Computed properties of HfTi2SnC4 (P3m1)

HfTi2SnC4 was built from HfTi2SiC4 (P3m1; itself made from SiC by substitution) by replacing Si by Sn.

We optimised the atoms and lattice with plane-wave r2SCAN in VASP, keeping the symmetry. We then ran the hybrid HSE06 (VASP) on the result. For comparison we relaxed it with PBEsol (Quantum ESPRESSO) and the machine-learned potential SevenNet-0.

Computing times, on virtual CPUs of a shared Intel Xeon server
Method | k-points | One run
r2SCAN (VASP) | 8×8×2 | not given
PBEsol (Quantum ESPRESSO) | 8×8×2 | 2.6 min on 6 CPUs
GLLB-SC (GPAW) | 8×8×2 | not given
r2SCAN50 (VASP) | 5×5×1 | not given
HSE06 (VASP) | 5×5×1 | not given
SevenNet-0 | n/a | under 1 s on 1 CPU
One run is the wall time to compute the 8-atom cell from scratch, at fixed geometry with those k-points, plus any analysis of its bands, orbitals and charges, which differs between methods.

The formation energy's elemental references include diamond-cubic C.

Band gap (eV): r2SCAN gives 1.09, HSE06 gives 1.51, PBEsol gives 0.63
Formation energy (eV/atom): r2SCAN gives −0.168, PBEsol gives 0.020, SevenNet-0 gives −0.011
Volume per atom (Å³): r2SCAN gives 14.37, PBEsol gives 14.10, SevenNet-0 gives 14.51
Bulk modulus (GPa): SevenNet-0 gives 137
Harmonic-mean electron mass (m_e): PBEsol gives 0.631
Harmonic-mean hole mass (m_e): PBEsol gives 0.49
Shear modulus (GPa): SevenNet-0 gives 38
Debye temperature from elasticity (K): SevenNet-0 gives 340

In r2SCAN the gap is indirect. r2SCAN50 typically makes a semiconductor's gap 2.2 eV too wide. The hybrid r2SCAN50 in the program VASP disagrees on the band gap, giving 3.56 eV.

At 0 K, r2SCAN finds no imaginary vibration at the zone centre.

The crystal is trigonal, P3m1 (No. 156), with a = 3.527 Å, c = 10.673 Å. Its sites are C 1c (2/3, 1/3, 0.7474), 1b (1/3, 2/3, 0.2435), 1a (0, 0, 0.5166), 1a (0, 0, 0.9728); Sn 1b (1/3, 2/3, 0.4499); Ti 1c (2/3, 1/3, 0.9325), 1a (0, 0, 0.7097); Hf 1a (0, 0, 0.1796). Hf has 4 C at 2.15 to 2.21 Å; Ti has 4 C at 1.98 to 2.08 Å; Sn has 4 C at 2.16 to 2.20 Å.